Relaxed structures: V3Pd

Shear strain was applied to V3Pd between [110] and [001]. The strain is the decrease of the right angle between them, in hundredths of a radian. Only the atoms relaxed in the strained cells.

V3Pd (Pm-3n), relaxed in r2SCAN+SOC:
{"group": "Pm-3n", "cell": {"a": 4.781}, "sites": [["Pd", "2a", 0, 0, 0], ["V", "6c", 0, 0.5, 0.25]]}

V3Pd (Pm-3n), +1.2% shear strain between [110] and [001], relaxed in r2SCAN:
{"group": "C2/c", "cell": {"a": 6.761, "b": 6.761, "c": 4.781, "beta": 90.69}, "sites": [["Pd", "4d", 0.25, 0.25, 0.5], ["V", "4e", 0, 0.4994, 0.75], ["V", "8f", 0.125, 0.125, 0.9994]]}

V3Pd (Pm-3n), +1.2% shear strain between [110] and [001], relaxed in PBEsol:
{"group": "C2/c", "cell": {"a": 6.718, "b": 6.718, "c": 4.75, "beta": 90.69}, "sites": [["Pd", "4d", 0.25, 0.25, 0.5], ["V", "4e", 0, 0.4992, 0.75], ["V", "8f", 0.125, 0.125, 0.9992]]}

V3Pd (Pm-3n), +1.2% shear strain between [110] and [001], relaxed in r2SCAN+SOC:
{"group": "C2/c", "cell": {"a": 6.761, "b": 6.761, "c": 4.781, "beta": 90.69}, "sites": [["Pd", "4d", 0.25, 0.25, 0.5], ["V", "4e", 0, 0.4994, 0.75], ["V", "8f", 0.125, 0.125, 0.9994]]}

V3Pd (Pm-3n), +1.2% shear strain between [110] and [001], relaxed in HSE06:
{"group": "C2/c", "cell": {"a": 6.729, "b": 6.729, "c": 4.758, "beta": 90.69}, "sites": [["Pd", "4d", 0.25, 0.25, 0.5], ["V", "4e", 0, 0.4996, 0.75], ["V", "8f", 0.125, 0.125, 0.9996]]}

V3Pd (Pm-3n), +2.4% shear strain between [110] and [001], relaxed in r2SCAN:
{"group": "C2/c", "cell": {"a": 6.762, "b": 6.761, "c": 4.781, "beta": 91.38}, "sites": [["Pd", "4d", 0.25, 0.25, 0.5], ["V", "4e", 0, 0.4987, 0.75], ["V", "8f", 0.125, 0.125, 0.9987]]}

V3Pd (Pm-3n), +2.4% shear strain between [110] and [001], relaxed in PBEsol:
{"group": "C2/c", "cell": {"a": 6.718, "b": 6.718, "c": 4.751, "beta": 91.38}, "sites": [["Pd", "4d", 0.25, 0.25, 0.5], ["V", "4e", 0, 0.4983, 0.75], ["V", "8f", 0.125, 0.125, 0.9983]]}

V3Pd (Pm-3n), +2.4% shear strain between [110] and [001], relaxed in r2SCAN+SOC:
{"group": "C2/c", "cell": {"a": 6.761, "b": 6.761, "c": 4.781, "beta": 91.38}, "sites": [["Pd", "4d", 0.25, 0.25, 0.5], ["V", "4e", 0, 0.4987, 0.75], ["V", "8f", 0.125, 0.125, 0.9987]]}

V3Pd (Pm-3n), +2.4% shear strain between [110] and [001], relaxed in HSE06:
{"group": "C2/c", "cell": {"a": 6.73, "b": 6.729, "c": 4.759, "beta": 91.38}, "sites": [["Pd", "4d", 0.25, 0.25, 0.5], ["V", "4e", 0, 0.4991, 0.75], ["V", "8f", 0.1249, 0.125, 0.9991]]}

V3Pd (Pm-3n), +3.6% shear strain between [110] and [001], relaxed in r2SCAN:
{"group": "C2/c", "cell": {"a": 6.762, "b": 6.761, "c": 4.782, "beta": 92.06}, "sites": [["Pd", "4d", 0.25, 0.25, 0.5], ["V", "4e", 0, 0.4981, 0.75], ["V", "8f", 0.1249, 0.125, 0.9981]]}

V3Pd (Pm-3n), +3.6% shear strain between [110] and [001], relaxed in PBEsol:
{"group": "C2/c", "cell": {"a": 6.719, "b": 6.718, "c": 4.751, "beta": 92.06}, "sites": [["Pd", "4d", 0.25, 0.25, 0.5], ["V", "4e", 0, 0.4975, 0.75], ["V", "8f", 0.1249, 0.125, 0.9975]]}

V3Pd (Pm-3n), +3.6% shear strain between [110] and [001], relaxed in r2SCAN+SOC:
{"group": "C2/c", "cell": {"a": 6.762, "b": 6.761, "c": 4.781, "beta": 92.06}, "sites": [["Pd", "4d", 0.25, 0.25, 0.5], ["V", "4e", 0, 0.4981, 0.75], ["V", "8f", 0.1249, 0.125, 0.9981]]}

V3Pd (Pm-3n), +3.6% shear strain between [110] and [001], relaxed in HSE06:
{"group": "C2/c", "cell": {"a": 6.73, "b": 6.729, "c": 4.759, "beta": 92.06}, "sites": [["Pd", "4d", 0.25, 0.25, 0.5], ["V", "4e", 0, 0.4986, 0.75], ["V", "8f", 0.1249, 0.125, 0.9986]]}
